Tetragonal WAlCu from first principles

WAlCu was built from NbRuCu (I4mm) by replacing Nb by W, then replacing Ru by Al.

Structure relaxed by r2SCAN in the program VASP. Also run on that structure: RPA@r2SCAN (VASP). Relaxed separately: PBEsol (GPAW) and the machine-learned potential PET-OMat-S.

Computing times, on virtual CPUs of a shared Intel Xeon server
Method | k-points | One run
r2SCAN (VASP) | 12×12×12 | not given
PBEsol (GPAW) | 12×12×12 | 3 min on 2 CPUs
r2SCAN+rVV10 (VASP) | 12×12×12 | not given
RPA@r2SCAN (VASP) | n/a | not given
PET-OMat-S | n/a | under 1 s on 1 CPU
One run is the wall time to compute the 3-atom cell from scratch, at fixed geometry with those k-points, plus any analysis of its bands, orbitals and charges, which differs between methods. The RPA's time for a cell covers about twenty starts of its program, on the primitive cell and several k-meshes, which count as one run.

The cell's proportions changed by 59% as it relaxed. The RPA's numerical error is about 5 meV per atom in a crystal with a clear gap and 15 in one without, or at times three times that, so it doesn't resolve smaller differences. Optical values are for the mean permittivity over polarisations, from direct transitions, broadened by 0.1 eV or more, and lack excitons, local fields and phonons. They have a k-mesh of their own (24×24×24), which can leave them a few per cent off. Free electrons have Gaussian fillings of 0.2 eV here, and an assumed damping of 0.1 eV. In tests on known metals, the reflectance of orange or red light was typically 5 points off, but up to 30 in coloured ones such as copper and gold. In tests on known crystals, the index and extinction at 193 nm were typically 0.1 off, and at times 0.6. The Fermi velocity is from interpolated bands, which at times puts it 10 to 20% too low. The density of states is a broadened average over interpolated bands, and can be 20% or more from the value at the Fermi level itself.

The crystal is tetragonal, I4mm (No. 107), with a = 2.700 Å, c = 11.488 Å. Its sites are Cu 2a (0, 0, 0.3236); W 2a (0, 0, 0.9942); Al 2a (0, 0, 0.6713).

At 0 K, PET-OMat-S finds no imaginary vibration in a supercell of 48 atoms. In r2SCAN it is unstable against its elements.

Property | Method and value
Formation energy (eV/atom) | r2SCAN gives 0.058, PBEsol gives 0.066, RPA@r2SCAN gives 0.094, PET-OMat-S gives 0.064
Volume per atom (Å³) | r2SCAN gives 13.95, PBEsol gives 13.86, PET-OMat-S gives 14.20
Reflectance at 589 nm (%) | r2SCAN gives 51.1, PBEsol gives 57.8
Refractive index at 589 nm | r2SCAN gives 3.93, PBEsol gives 4.35
Extinction coefficient at 193 nm | r2SCAN gives 2.27, PBEsol gives 2.47
Bulk modulus (GPa) | PET-OMat-S gives 172
Density of states at E_F (states/eV per atom) | r2SCAN gives 0.36, PBEsol gives 0.42
Mean Fermi velocity (10⁵ m/s) | r2SCAN gives 5.5, PBEsol gives 5.1

It has no band gap in r2SCAN, and the states at the Fermi level are mainly W d.